Cr6AgSe8 (R-3)

This crystal was modelled from Mo6AgSe8 (R-3) by replacing Mo by Cr.

Our DFT code relaxed the cell in r2SCAN, with our DFT code's soft PAW datasets, plane waves to 500 eV, Gaussian smearing of 0.1 eV. That geometry also served for the hybrid HSE03+SOC (our DFT code). A copy was also relaxed with the hybrid HSE06 (our DFT code) and PBEsol (our DFT code).

Computing times, on virtual CPUs of a shared AMD EPYC server
Method | k-points | One run
r2SCAN (our DFT code) | 5×5×5 | 82 s on 1 CPU
r2SCAN (VASP) | 5×5×5 | not given
PBEsol (our DFT code) | 5×5×5 | 56 s on 1 CPU
OFR2 (VASP) | 5×5×5 | not given
HSE03+SOC (our DFT code) | 5×5×5 | 11 min on 16 CPUs
HSE06 (our DFT code) | 5×5×5 | 82 s on 8 CPUs
PBEsol+DMFT (w2dynamics) | 6×6×6 | not given
One run is the wall time to compute the 15-atom cell from scratch, at fixed geometry with those k-points, plus any analysis of its bands, orbitals and charges, which differs between methods. DMFT's k-points and times are for primitive cells, which can have fewer atoms, and one run covers its bands and all the iterations of its loop.

The properties listed below are for a state with no moment on Cr. HSE06 tends to make a metal's bands too wide and its moments too large, so a GGA is often nearer to measurement. HSE03+SOC tends to make a metal's bands too wide and its moments too large, so a GGA is often nearer to measurement. HSE03 is the screened hybrid HSE with about the range that was first printed for it, which is shorter than HSE06's. The density of states is a broadened average over interpolated bands, and can be 20% or more from the value at the Fermi level itself.

{"space_group": "R-3 (No. 148, hexagonal axes)", "abc_angstrom": [9.343, 9.343, 10.91], "angles": [90, 90, 120], "sites": [["Se", "6c", 0, 0, 0.2322], ["Se", "18f", 0.0176, 0.376, 0.2529], ["Cr", "18f", 0.0105, 0.1576, 0.4064], ["Ag", "3a", 0, 0, 0]]}

Formation energy (eV/atom): r2SCAN gives −0.353, HSE06 gives −0.023, PBEsol gives −0.424
Volume per atom (Å³): r2SCAN gives 18.33, HSE06 gives 18.29, PBEsol gives 17.25
Density of states within 0.4 eV of E_F (states/eV per atom): r2SCAN gives 0.57, HSE06 gives 0.30, PBEsol gives 0.68, HSE03+SOC gives 0.38

It has no band gap in r2SCAN, and the states at the Fermi level are mainly Cr d and Se p. It has none in HSE03+SOC or HSE06 either. Dynamical mean-field theory (PBEsol+DMFT in w2dynamics; U = 4.5 eV and J = 0.7 eV on Cr d; a static U of 3 eV on Se p) describes the paramagnet at 600 K. Such results depend on U and J, and some true Mott insulators stay metals. The paramagnet is a Fermi liquid. It has a mass enhancement of 1.4 and no large unscreened d moment.

At 0 K, the machine-learned potential PET-OMat-S finds a vibration that is very soft or unstable.